ErNbSi (P4/nmm)

This crystal was modelled from YNbSi (P4/nmm) by replacing Y by Er.

Method
PBEsol: plane-wave DFT (our DFT code), gave the structure
HSE06: hybrid DFT (our DFT code), relaxed for itself
PET-OMat-S: machine-learned potential, relaxed for itself

Computing times, on virtual CPUs of a shared AMD EPYC server
Method | k-points | One run
PBEsol (our DFT code) | 9×9×5 | 1.9 min on 1 CPU
HSE06 (our DFT code) | 7×7×4 | 4.5 min on 16 CPUs
PET-OMat-S | n/a | under 1 s on 1 CPU
One run is the wall time to compute the 6-atom cell from scratch, at fixed geometry with those k-points, plus any analysis of its bands, orbitals and charges, which differs between methods.

PBEsol: Without U the 4f levels lie too near the Fermi level. HSE06: An open 4f shell can settle in one of several states, which need not be the lowest. HSE06 tends to make a metal's bands too wide and its moments too large, so a GGA is often nearer to measurement. The density of states is a broadened average over interpolated bands, and can be 20% or more from the value at the Fermi level itself. Bulk ErNbSi was computed with parallel spins. At its relaxed geometry under PBEsol, the lower of two antiparallel starts ends within 15 meV per magnetic atom, so the true order is left open. A review of the runs doubts the density of states, spin moment per atom and volume per atom from HSE06 (our DFT code), as the run may have ended in a false, metastable or unconverged electronic or spin state.

Structure
The crystal is tetragonal (P4/nmm). Its primitive cell in fractional coordinates:
a, b, c = 3.979, 3.979, 7.667 Å; α, β, γ = 90°, 90°, 90°
Si 0.5 0 0.7611
Si 0 0.5 0.2389
Er 0.5 0 0.348
Er 0 0.5 0.652
Nb 0 0 0
Nb 0.5 0.5 0

Stability
At 0 K, PET-OMat-S finds almost no stiffness against one strain.

Properties
Formation energy (eV/atom): PBEsol gives −0.604, PET-OMat-S gives −0.633
Spin moment per atom (μB): PBEsol gives 0.82, HSE06 gives 0.77
Volume per atom (Å³): PBEsol gives 20.23, HSE06 gives 21.45, PET-OMat-S gives 20.46
Density of states at E_F (states/eV per atom): PBEsol gives 3.04, HSE06 gives 1.13

It has no band gap in PBEsol, and the states at the Fermi level are mainly Er f. It has none in HSE06 either. All-electron PBEsol in the program FLEUR disagrees on the density of states at E_F, giving 5.82 states/eV per atom. r2SCAN in our DFT code has no result, as its electronic state failed the program's own checks.